Relaxed structures: Ga4BNP4

In Ga4BNP4, one Ga atom in 12 (site 4 of 4) was replaced by Mg or Pb. All runs used one cell of 30 atoms, in which the atoms and the lattice relaxed.

Ga4BNP4 (R3m), relaxed in r2SCAN+rVV10:
{"group": "R3m", "cell": {"a": 3.592, "c": 44.371}, "sites": [["B", "3a", 0, 0, 0.0023], ["Ga", "3a", 0, 0, 0.1979], ["Ga", "3a", 0, 0, 0.4021], ["Ga", "3a", 0, 0, 0.6041], ["Ga", "3a", 0, 0, 0.7915], ["N", "3a", 0, 0, 0.7475], ["P", "3a", 0, 0, 0.1456], ["P", "3a", 0, 0, 0.3491], ["P", "3a", 0, 0, 0.5518], ["P", "3a", 0, 0, 0.958]]}

Mg substituting for Ga (site 4 of 4) in Ga4BNP4 (R3m), 1 in 12, relaxed in r2SCAN:
30
Lattice="5.3885 -3.1111 -0.0004 -5.3878 -3.1098 0.0002 1.7969 -1.0375 -14.9676" pbc="T T T"
B -0.01 -4.152 -14.884
B 3.591 -4.136 -14.884
B 1.81 -1.045 -14.884
P 1.797 -5.185 -14.263
P 0.001 -2.074 -14.263
P 3.594 -2.075 -14.294
Ga 1.797 -5.185 -11.858
Ga 0.001 -2.074 -11.858
Mg 3.593 -2.075 -11.788
N 1.664 -3.188 -11.313
N 5.522 -3.188 -11.313
N -1.795 -2.956 -11.313
Ga -1.793 -3.06 -9.412
Ga 1.754 -3.138 -9.412
Ga 5.433 -3.137 -9.412
P -0.029 -4.165 -8.404
P 3.593 -4.114 -8.404
P 1.827 -1.055 -8.408
Ga -0.009 -4.153 -6.086
Ga 3.593 -4.136 -6.086
Ga 1.807 -1.043 -6.094
P 1.796 -5.187 -5.158
P 0.002 -2.072 -5.158
P 3.59 -2.073 -5.128
Ga 1.797 -5.189 -2.827
Ga 0.004 -2.071 -2.826
Ga 3.588 -2.071 -2.807
P -1.79 -3.103 -1.885
P 1.793 -3.119 -1.885
P 5.384 -3.109 -1.885

Mg substituting for Ga (site 4 of 4) in Ga4BNP4 (R3m), 1 in 12, relaxed in PBEsol:
30
Lattice="5.3649 -3.0974 -0.0004 -5.3644 -3.0965 0.0002 1.7892 -1.033 -14.9572" pbc="T T T"
B -0.008 -4.133 -14.863
B 3.576 -4.121 -14.863
B 1.8 -1.039 -14.864
P 1.789 -5.163 -14.26
P 0.001 -2.065 -14.26
P 3.578 -2.066 -14.291
Ga 1.789 -5.162 -11.858
Ga 0.001 -2.064 -11.857
Mg 3.577 -2.065 -11.783
N 1.657 -3.174 -11.319
N 5.497 -3.174 -11.318
N -1.787 -2.944 -11.318
Ga 1.744 -3.126 -9.416
Ga 5.412 -3.125 -9.415
Ga -1.785 -3.043 -9.415
P -0.032 -4.149 -8.397
P 3.577 -4.092 -8.397
P 1.822 -1.052 -8.403
Ga -0.01 -4.136 -6.085
Ga 3.577 -4.117 -6.085
Ga 1.8 -1.039 -6.094
P 1.789 -5.165 -5.147
P 0.003 -2.063 -5.147
P 3.573 -2.063 -5.114
Ga 1.788 -5.167 -2.822
Ga 0.005 -2.062 -2.822
Ga 3.571 -2.062 -2.799
P -1.781 -3.088 -1.867
P 1.784 -3.107 -1.867
P 5.361 -3.095 -1.868

Mg substituting for Ga (site 4 of 4) in Ga4BNP4 (R3m), 1 in 12, relaxed in r2SCAN+rVV10:
30
Lattice="5.3728 -3.102 -0.0004 -5.372 -3.1007 0.0002 1.7917 -1.0345 -14.9398" pbc="T T T"
B -0.009 -4.139 -14.852
B 3.581 -4.125 -14.852
B 1.804 -1.042 -14.852
P 3.583 -2.069 -14.264
P 1.792 -5.17 -14.235
P 0.001 -2.068 -14.235
Ga 1.792 -5.17 -11.838
Ga 0.001 -2.067 -11.837
Mg 3.583 -2.068 -11.763
N 1.66 -3.178 -11.296
N 5.505 -3.178 -11.296
N -1.79 -2.949 -11.296
Ga -1.788 -3.051 -9.397
Ga 1.749 -3.129 -9.397
Ga 5.417 -3.128 -9.397
P -0.029 -4.152 -8.388
P 3.582 -4.101 -8.389
P 1.822 -1.052 -8.393
Ga -0.009 -4.141 -6.077
Ga 3.582 -4.124 -6.078
Ga 1.802 -1.04 -6.085
P 1.791 -5.172 -5.147
P 0.003 -2.066 -5.147
P 3.579 -2.067 -5.117
Ga 1.791 -5.174 -2.823
Ga 0.005 -2.065 -2.823
Ga 3.577 -2.065 -2.803
P -1.784 -3.094 -1.879
P 1.788 -3.111 -1.879
P 5.369 -3.1 -1.879

Pb substituting for Ga (site 4 of 4) in Ga4BNP4 (R3m), 1 in 12, spin-polarized, relaxed in r2SCAN:
30
Lattice="5.4698 -3.158 0.0002 -5.4697 -3.1579 -0.0001 1.8229 -1.0525 -14.8993" pbc="T T T"
B 0.014 -4.197 -14.855
B 3.642 -4.229 -14.855
B 7.282 -4.204 -14.855
P 3.646 -2.105 -14.339
P 1.823 -5.263 -14.211
P 0 -2.105 -14.211
Ga 1.823 -5.264 -11.804
Ga 0 -2.105 -11.804
Pb 3.647 -2.105 -11.693
N 1.5 -3.344 -11.214
N 5.792 -3.344 -11.213
N -1.823 -2.785 -11.214
Ga 1.75 -3.201 -9.289
Ga 5.542 -3.2 -9.288
Ga -1.823 -3.073 -9.289
P -0.05 -4.239 -8.369
P 3.646 -4.153 -8.369
P 1.873 -1.081 -8.373
Ga -0.016 -4.22 -6.041
Ga 3.647 -4.192 -6.041
Ga 1.84 -1.062 -6.048
P 1.823 -5.266 -5.161
P 0.002 -2.104 -5.161
P 3.645 -2.104 -5.111
Ga 1.823 -5.27 -2.825
Ga 0.006 -2.102 -2.825
Ga 3.641 -2.102 -2.792
P 1.819 -3.17 -1.92
P 5.466 -3.156 -1.92
P -1.815 -3.148 -1.92

Pb substituting for Ga (site 4 of 4) in Ga4BNP4 (R3m), 1 in 12, spin-polarized, relaxed in PBEsol (doubtful):
30
Lattice="5.4426 -3.1423 -0.0002 -5.4421 -3.1414 0.0001 1.8146 -1.0477 -14.8858" pbc="T T T"
B 0.013 -4.178 -14.823
B 3.625 -4.205 -14.823
B 1.809 -1.044 -14.823
P 3.63 -2.096 -14.31
P 1.815 -5.237 -14.205
P 0.001 -2.095 -14.205
Ga 1.815 -5.237 -11.801
Ga 0.001 -2.094 -11.801
Pb 3.629 -2.095 -11.636
N 1.46 -3.348 -11.223
N 5.798 -3.348 -11.222
N -1.813 -2.732 -11.223
Ga 1.73 -3.19 -9.314
Ga 5.524 -3.189 -9.314
Ga -1.814 -3.045 -9.314
P -0.06 -4.223 -8.364
P 3.627 -4.12 -8.364
P 1.872 -1.081 -8.367
Ga 1.835 -1.059 -6.051
Ga -0.019 -4.201 -6.046
Ga 3.629 -4.167 -6.046
P 1.815 -5.239 -5.151
P 0.002 -2.094 -5.151
P 3.627 -2.094 -5.091
Ga 1.815 -5.242 -2.822
Ga 0.005 -2.092 -2.822
Ga 3.624 -2.092 -2.781
P 1.808 -3.152 -1.896
P -1.808 -3.131 -1.896
P 5.443 -3.142 -1.897

Pb substituting for Ga (site 4 of 4) in Ga4BNP4 (R3m), 1 in 12, spin-polarized, relaxed in r2SCAN+rVV10:
30
Lattice="5.4507 -3.147 0 -5.4506 -3.1468 0 1.8168 -1.0489 -14.8715" pbc="T T T"
B 0.013 -4.183 -14.82
B 3.629 -4.214 -14.82
B 7.258 -4.191 -14.82
P 3.634 -2.098 -14.301
P 1.817 -5.245 -14.183
P 0 -2.098 -14.183
Ga 1.816 -5.245 -11.785
Ga 0 -2.097 -11.785
Pb 3.634 -2.098 -11.654
N 1.481 -3.341 -11.198
N 5.786 -3.34 -11.197
N -1.817 -2.759 -11.198
Ga 1.741 -3.192 -9.283
Ga 5.526 -3.19 -9.282
Ga -1.816 -3.058 -9.283
P -0.053 -4.226 -8.354
P 3.633 -4.135 -8.354
P 1.87 -1.079 -8.358
Ga -0.017 -4.206 -6.035
Ga 3.634 -4.176 -6.035
Ga 1.835 -1.059 -6.041
P 1.817 -5.247 -5.15
P 0.002 -2.097 -5.15
P 3.632 -2.097 -5.097
Ga 1.817 -5.251 -2.821
Ga 0.005 -2.095 -2.821
Ga 3.628 -2.095 -2.785
P 1.812 -3.158 -1.913
P -1.809 -3.137 -1.913
P 5.448 -3.146 -1.913
